Relaxed structures: TaIr2Cu

In TaIr2Cu, every Ta atom was replaced by Ti, Nb or Hf. Each began in the structure of TaIr2Cu, and the atoms and the lattice relaxed within its symmetry.

TaIr2Cu (I4/mmm), relaxed in LDA (VASP):
{"group": "I4/mmm", "cell": {"a": 3.951, "c": 7.22}, "sites": [["Cu", "2b", 0, 0, 0.5], ["Ir", "4d", 0, 0.5, 0.25], ["Ta", "2a", 0, 0, 0]]}

TiIr2Cu (I4/mmm), relaxed in PBEsol (our DFT code):
{"group": "I4/mmm", "cell": {"a": 3.9, "c": 7.173}, "sites": [["Cu", "2b", 0, 0, 0.5], ["Ir", "4d", 0, 0.5, 0.25], ["Ti", "2a", 0, 0, 0]]}

TiIr2Cu (I4/mmm), relaxed in LDA (VASP):
{"group": "I4/mmm", "cell": {"a": 3.886, "c": 7.11}, "sites": [["Cu", "2b", 0, 0, 0.5], ["Ir", "4d", 0, 0.5, 0.25], ["Ti", "2a", 0, 0, 0]]}

NbIr2Cu (I4/mmm), relaxed in LDA (VASP):
{"group": "I4/mmm", "cell": {"a": 3.922, "c": 7.352}, "sites": [["Cu", "2b", 0, 0, 0.5], ["Ir", "4d", 0, 0.5, 0.25], ["Nb", "2a", 0, 0, 0]]}

HfIr2Cu (I4/mmm), relaxed in PBEsol (our DFT code):
{"group": "I4/mmm", "cell": {"a": 3.992, "c": 7.454}, "sites": [["Cu", "2b", 0, 0, 0.5], ["Hf", "2a", 0, 0, 0], ["Ir", "4d", 0, 0.5, 0.25]]}

HfIr2Cu (I4/mmm), relaxed in LDA (VASP):
{"group": "I4/mmm", "cell": {"a": 3.976, "c": 7.372}, "sites": [["Cu", "2b", 0, 0, 0.5], ["Hf", "2a", 0, 0, 0], ["Ir", "4d", 0, 0.5, 0.25]]}

HfIr2Cu (I4/mmm), held on the lattice of TaIr2Cu, relaxed in r2SCAN (our DFT code):
{"group": "I4/mmm", "cell": {"a": 4.013, "c": 7.177}, "sites": [["Cu", "2b", 0, 0, 0.5], ["Hf", "2a", 0, 0, 0], ["Ir", "4d", 0, 0.5, 0.25]]}

HfIr2Cu (I4/mmm), held on the lattice of TaIr2Cu, relaxed in PBEsol (our DFT code):
{"group": "I4/mmm", "cell": {"a": 3.965, "c": 7.255}, "sites": [["Cu", "2b", 0, 0, 0.5], ["Hf", "2a", 0, 0, 0], ["Ir", "4d", 0, 0.5, 0.25]]}

HfIr2Cu (I4/mmm), held on the lattice of TaIr2Cu, relaxed in LDA (VASP):
{"group": "I4/mmm", "cell": {"a": 3.951, "c": 7.22}, "sites": [["Cu", "2b", 0, 0, 0.5], ["Hf", "2a", 0, 0, 0], ["Ir", "4d", 0, 0.5, 0.25]]}
